Relaxed structures: TaMo2ReS8

In TaMo2ReS8, every Mo atom was replaced by Ti, Sn or W. Each began in the structure of TaMo2ReS8, and the atoms and the lattice relaxed within its symmetry.

TaTi2ReS8 (P2/m), unstable to distortion according to a learned potential, relaxed in rev-vdW-DF2 (VASP):
{"group": "P2/m", "cell": {"a": 5.732, "b": 3.306, "c": 12.095, "beta": 98.81}, "sites": [["Re", "1g", 0.5, 0, 0.5], ["S", "2m", 0.1264, 0, 0.376], ["S", "2m", 0.377, 0, 0.1252], ["S", "2n", 0.1293, 0.5, 0.8723], ["S", "2n", 0.376, 0.5, 0.6247], ["Ta", "1a", 0, 0, 0], ["Ti", "1e", 0.5, 0.5, 0], ["Ti", "1f", 0, 0.5, 0.5]]}

TaSn2ReS8 (P2/m), unstable to distortion according to a learned potential, relaxed in rev-vdW-DF2 (VASP):
{"group": "P2/m", "cell": {"a": 6.509, "b": 3.461, "c": 11.722, "beta": 99.69}, "sites": [["Re", "1g", 0.5, 0, 0.5], ["S", "2m", 0.1736, 0, 0.3781], ["S", "2m", 0.3442, 0, 0.1264], ["S", "2n", 0.118, 0.5, 0.8741], ["S", "2n", 0.379, 0.5, 0.62], ["Sn", "1e", 0.5, 0.5, 0], ["Sn", "1f", 0, 0.5, 0.5], ["Ta", "1a", 0, 0, 0]]}

TaW2ReS8 (P2/m), unstable to distortion according to a learned potential, relaxed in rev-vdW-DF2 (VASP):
{"group": "P2/m", "cell": {"a": 5.553, "b": 3.216, "c": 12.208, "beta": 98.59}, "sites": [["Re", "1g", 0.5, 0, 0.5], ["S", "2m", 0.1252, 0, 0.3702], ["S", "2m", 0.3814, 0, 0.1313], ["S", "2n", 0.1258, 0.5, 0.8672], ["S", "2n", 0.3779, 0.5, 0.6301], ["Ta", "1a", 0, 0, 0], ["W", "1e", 0.5, 0.5, 0], ["W", "1f", 0, 0.5, 0.5]]}
